Computed properties of YAl3B4N8 (Pmm2)

YAl3B4N8 was built from GaAl3B4N8 (Pmm2; itself made from BN by substitution) by replacing Ga by Y.

How was it computed?
The geometry is from PBE+D3(BJ) (VASP, 520 eV cutoff) under symmetry constraints.

Computing times, on virtual CPUs of a shared server
Method | k-points | One run
PBE+D3(BJ) (VASP) | 11×5×3 | 2.9 min on 1 CPU
One run is the wall time to compute the 16-atom cell from scratch, at fixed geometry with those k-points, plus any analysis of its bands, orbitals and charges, which differs between methods.

An atom moved by 1.0 Å as the cell relaxed, so its bonds may not be those that it was built with. The cell's proportions changed by 35% as it relaxed. A machine-learned potential finds that this structure, once disturbed, distorts and gains at least 466 meV per atom. The density of states is a broadened average over interpolated bands, and can be 20% or more from the value at the Fermi level itself. The orbitals' densities at the program's own Fermi level add up to more than the PBE+D3(BJ) density of states. Two such values in three are over 10% too low, and some by half.

What does the calculation predict?
Method | Formation energy (eV/atom) | Volume per atom (Å³) | Density of states within 0.4 eV of E_F (states/eV per atom)
PBE+D3(BJ) | −0.598 | 10.55 | 0.23

It has no band gap in PBE+D3(BJ), and the states at the Fermi level are mainly N p.

Where are the atoms?
The crystal is orthorhombic (Pmm2). Its primitive cell in extended XYZ format, in Å:
16
Lattice="2.7834 0 0 0 5.2288 0 0 0 11.5942" pbc="T T T"
B 0 0 0.293
B 1.392 0 2.526
B 0 0 4.736
B 0 2.614 8.386
N 1.392 0 11.291
N 1.392 2.614 1.016
N 0 0 1.847
N 0 2.614 4.735
N 1.392 0 3.984
N 1.392 2.614 7.629
N 0 0 6.19
N 0 2.614 9.754
Al 1.392 2.614 10.842
Al 1.392 2.614 5.767
Al 1.392 0 7.342
Y 0 2.614 2.553